Computed properties of La3O (R-3c)

La3O was modelled from Y3O (R-3c) by replacing Y by La.

We optimised the atoms and lattice with plane-wave r2SCAN in VASP, keeping the symmetry. For comparison we relaxed it with PBEsol (VASP) and the machine-learned potential MACE-MPA-0.

Computing times, on virtual CPUs of a shared Intel Xeon server
Method | k-points | One run
r2SCAN (VASP) | 8×8×8 | 5.3 min on 6 CPUs
PBEsol (VASP) | 8×8×8 | 3.8 min on 4 CPUs
rMGGAC (VASP) | 8×8×8 | 24 min on 12 CPUs
MACE-MPA-0 | n/a | under 1 s on 1 CPU
One run is the wall time to compute the 8-atom cell from scratch, at fixed geometry with those k-points, plus any analysis of its bands, orbitals and charges, which differs between methods.

The density of states is a broadened average over interpolated bands, and can be 20% or more from the value at the Fermi level itself.

The crystal is trigonal (R-3c). Its primitive cell in JSON:
{"lattice_angstrom": [[3.2961, 1.903, 5.906], [-3.2961, 1.903, 5.906], [0.0, -3.806, 5.906]], "species": ["O", "O", "La", "La", "La", "La", "La", "La"], "fractional": [[0.5, 0.5, 0.5], [0.0, 0.0, 0.0], [0.1041, 0.3959, 0.75], [0.8959, 0.6041, 0.25], [0.75, 0.1041, 0.3959], [0.25, 0.8959, 0.6041], [0.3959, 0.75, 0.1041], [0.6041, 0.25, 0.8959]]}

Property | Method and value
Formation energy (eV/atom) | r2SCAN gives −1.485, PBEsol gives −1.392, MACE-MPA-0 gives −1.448
Volume per atom (Å³) | r2SCAN gives 27.78, PBEsol gives 26.07, MACE-MPA-0 gives 26.60
Bulk modulus (GPa) | MACE-MPA-0 gives 47
Density of states at E_F (states/eV per atom) | r2SCAN gives 1.23, PBEsol gives 1.27

It has no band gap in r2SCAN, and the states at the Fermi level are mainly La d.

At 0 K, MACE-MPA-0 finds no imaginary vibration in a supercell of 64 atoms.